Relaxed structures: MgCdSSe

In MgCdSSe, a fraction x of the Se atoms was replaced by Te. Every composition used one cell of 16 atoms with 4 of these sites, and the atoms and the lattice relaxed.

Mg4Cd4S4TeSe3 (I4/mmm), unstable to distortion according to a learned potential, relaxed in PBEsol:
{"group": "I4/mmm", "cell": {"a": 7.774, "c": 11.032}, "sites": [["Cd", "8h", 0.2449, 0.2449, 0], ["Mg", "4d", 0, 0.5, 0.25], ["Mg", "4e", 0, 0, 0.2435], ["S", "8f", 0.25, 0.25, 0.25], ["Se", "2a", 0, 0, 0], ["Se", "4c", 0, 0.5, 0], ["Te", "2b", 0, 0, 0.5]]}

Mg4Cd4S4TeSe3 (I4/mmm), unstable to distortion according to a learned potential, relaxed in r2SCAN+D3(BJ):
{"group": "I4/mmm", "cell": {"a": 7.803, "c": 11.008}, "sites": [["Cd", "8h", 0.2452, 0.2452, 0], ["Mg", "4d", 0, 0.5, 0.25], ["Mg", "4e", 0, 0, 0.2437], ["S", "8f", 0.25, 0.25, 0.25], ["Se", "2a", 0, 0, 0], ["Se", "4c", 0, 0.5, 0], ["Te", "2b", 0, 0, 0.5]]}

Mg4Cd4S4TeSe3 (I4/mmm), unstable to distortion according to a learned potential, relaxed in HSE06:
{"group": "I4/mmm", "cell": {"a": 7.846, "c": 11.058}, "sites": [["Cd", "8h", 0.2453, 0.2453, 0], ["Mg", "4d", 0, 0.5, 0.25], ["Mg", "4e", 0, 0, 0.2439], ["S", "8f", 0.25, 0.25, 0.25], ["Se", "2a", 0, 0, 0], ["Se", "4c", 0, 0.5, 0], ["Te", "2b", 0, 0, 0.5]]}

Mg2Cd2S2TeSe (P4/mmm), relaxed in PBEsol:
{"group": "P4/mmm", "cell": {"a": 5.554, "c": 5.597}, "sites": [["Cd", "2f", 0, 0.5, 0], ["Mg", "1b", 0, 0, 0.5], ["Mg", "1d", 0.5, 0.5, 0.5], ["S", "2e", 0, 0.5, 0.5], ["Se", "1c", 0.5, 0.5, 0], ["Te", "1a", 0, 0, 0]]}

Mg2Cd2S2TeSe (P4/mmm), relaxed in r2SCAN+D3(BJ):
{"group": "P4/mmm", "cell": {"a": 5.583, "c": 5.574}, "sites": [["Cd", "2f", 0, 0.5, 0], ["Mg", "1b", 0, 0, 0.5], ["Mg", "1d", 0.5, 0.5, 0.5], ["S", "2e", 0, 0.5, 0.5], ["Se", "1c", 0.5, 0.5, 0], ["Te", "1a", 0, 0, 0]]}

Mg2Cd2S2TeSe (P4/mmm), relaxed in HSE06:
{"group": "P4/mmm", "cell": {"a": 5.613, "c": 5.598}, "sites": [["Cd", "2f", 0, 0.5, 0], ["Mg", "1b", 0, 0, 0.5], ["Mg", "1d", 0.5, 0.5, 0.5], ["S", "2e", 0, 0.5, 0.5], ["Se", "1c", 0.5, 0.5, 0], ["Te", "1a", 0, 0, 0]]}

Mg4Cd4S4Te3Se (I4/mmm), unstable to distortion according to a learned potential, relaxed in PBEsol:
{"group": "I4/mmm", "cell": {"a": 7.931, "c": 11.309}, "sites": [["Cd", "8h", 0.2447, 0.2447, 0], ["Mg", "4d", 0, 0.5, 0.25], ["Mg", "4e", 0, 0, 0.2438], ["S", "8f", 0.25, 0.25, 0.25], ["Se", "2a", 0, 0, 0], ["Te", "2b", 0, 0, 0.5], ["Te", "4c", 0, 0.5, 0]]}

Mg4Cd4S4Te3Se (I4/mmm), unstable to distortion according to a learned potential, relaxed in r2SCAN+D3(BJ):
{"group": "I4/mmm", "cell": {"a": 7.969, "c": 11.28}, "sites": [["Cd", "8h", 0.2449, 0.2449, 0], ["Mg", "4d", 0, 0.5, 0.25], ["Mg", "4e", 0, 0, 0.2439], ["S", "8f", 0.25, 0.25, 0.25], ["Se", "2a", 0, 0, 0], ["Te", "2b", 0, 0, 0.5], ["Te", "4c", 0, 0.5, 0]]}

Mg4Cd4S4Te3Se (I4/mmm), unstable to distortion according to a learned potential, relaxed in HSE06:
{"group": "I4/mmm", "cell": {"a": 8.025, "c": 11.295}, "sites": [["Cd", "8h", 0.2452, 0.2452, 0], ["Mg", "4d", 0, 0.5, 0.25], ["Mg", "4e", 0, 0, 0.2441], ["S", "8f", 0.25, 0.25, 0.25], ["Se", "2a", 0, 0, 0], ["Te", "2b", 0, 0, 0.5], ["Te", "4c", 0, 0.5, 0]]}

MgCdSTe (P4/mmm), relaxed in r2SCAN:
{"group": "P4/mmm", "cell": {"a": 4.05, "c": 5.747}, "sites": [["Cd", "1a", 0, 0, 0], ["Mg", "1d", 0.5, 0.5, 0.5], ["S", "1b", 0, 0, 0.5], ["Te", "1c", 0.5, 0.5, 0]]}

MgCdSTe (P4/mmm), relaxed in PBEsol:
{"group": "P4/mmm", "cell": {"a": 4.007, "c": 5.715}, "sites": [["Cd", "1a", 0, 0, 0], ["Mg", "1d", 0.5, 0.5, 0.5], ["S", "1b", 0, 0, 0.5], ["Te", "1c", 0.5, 0.5, 0]]}

MgCdSTe (P4/mmm), relaxed in r2SCAN+D3(BJ):
{"group": "P4/mmm", "cell": {"a": 4.025, "c": 5.707}, "sites": [["Cd", "1a", 0, 0, 0], ["Mg", "1d", 0.5, 0.5, 0.5], ["S", "1b", 0, 0, 0.5], ["Te", "1c", 0.5, 0.5, 0]]}

MgCdSTe (P4/mmm), relaxed in HSE06:
{"group": "P4/mmm", "cell": {"a": 4.049, "c": 5.722}, "sites": [["Cd", "1a", 0, 0, 0], ["Mg", "1d", 0.5, 0.5, 0.5], ["S", "1b", 0, 0, 0.5], ["Te", "1c", 0.5, 0.5, 0]]}
